Monoclinic Ta2MoCB2 from first principles

This crystal was modelled from Ta2MoCN2 (Pm; itself made from TaN by substitution) by replacing N by B.

The geometry is from r2SCAN (500 eV cutoff) under symmetry constraints. Values from PBEsol follow a separate relaxation.

Computing times, on virtual CPUs of a shared AMD EPYC server
Method | k-points | One run
r2SCAN | 8×13×8 | 1.7 min on 1 CPU
PBEsol | 8×13×8 | 69 s on 1 CPU
r2SCAN+D3(BJ) | 8×13×8 | 59 s on 1 CPU
HSE06 | 7×11×7 | 65 s on 4 CPUs
HISS | 7×11×7 | 79 s on 4 CPUs
PBEsol+DMFT (w2dynamics) | 10×8×8 | not given
One run is the wall time to compute the 6-atom cell from scratch, at fixed geometry with those k-points, plus any analysis of its bands, orbitals and charges, which differs between methods. DMFT's k-points and times are for primitive cells, which can have fewer atoms, and one run covers its bands and all the iterations of its loop.

An atom moved by 1.3 Å as the cell relaxed, so its bonds may not be those that it was built with. The cell's proportions changed by 30% as it relaxed. The formation energy's elemental references include diamond-cubic C. The plasma energy is the unscreened one, from the bands' slopes on the Fermi surface, which was sampled on a fine grid of its own, and not on the k-mesh. It is not the plasmon's energy, which is shifted by transitions between bands. Among metals that have been measured, Drude fits to optical data mostly come within 10% of such values for simple and noble metals. They are up to about 40% lower for transition metals and their compounds, and lower still for strongly correlated ones. The mean over directions is a root mean square. Spin-orbit coupling can matter with Ta: in tests on metals with 5d elements, it lowered the plasma energy by 5% typically and 17% at most. The resistivity is only the part that phonons cause in a perfect, ordered crystal, by the Boltzmann equation with harmonic phonons and no thermal expansion. In tests, half of 74 compounds measured 1.1 to 2 times r2SCAN's value, or 1.2 to 2.1 times PBEsol's, in part from their defects. A quarter measured more, carbides often several times as much, and a few about a third less than was computed. Spin-orbit coupling is left out, and can matter with Ta: in tests with Ta, W, Re, Ir and Pt, leaving it out put the resistivity 4 to 36% low. The mean over directions is the inverse of the mean conductivity, and is near a polycrystal's value.

The crystal is monoclinic (Pm). Its primitive cell in POSCAR format:
Ta2MoCB2
1.0
4.7001 0 0.5513
0 3.1961 0
-1.8781 0 4.4138
C B Mo Ta
1 2 1 2
Direct
0.0809 0 0.4596
0.4798 0 0.0838
0.3805 0 0.3844
0.744 0.5 0.3843
0.9415 0 0.9477
0.3733 0.5 0.7402

At 0 K, r2SCAN finds no imaginary vibration in a supercell of 216 atoms.

Property | r2SCAN | PBEsol
Formation energy (eV/atom) | −0.333 | −0.319
Volume per atom (Å³) | 11.60 | 11.42
Resistivity from phonons at 300 K (mean over directions), in μΩ cm | 46.0 | 44.8
Drude plasma energy (mean over directions), in eV | 3.10 | 3.17

It has no band gap in r2SCAN, and the states at the Fermi level are mainly Ta d and Mo d. It has none in HSE06 or HISS either. Dynamical mean-field theory (PBEsol+DMFT in w2dynamics; U = 3.7 eV and J = 0.53 eV on Mo d) describes the paramagnet at 600 K. Such results depend on U and J. The paramagnet is a Fermi liquid. It has a mass enhancement of 1.0 and no large unscreened d moment.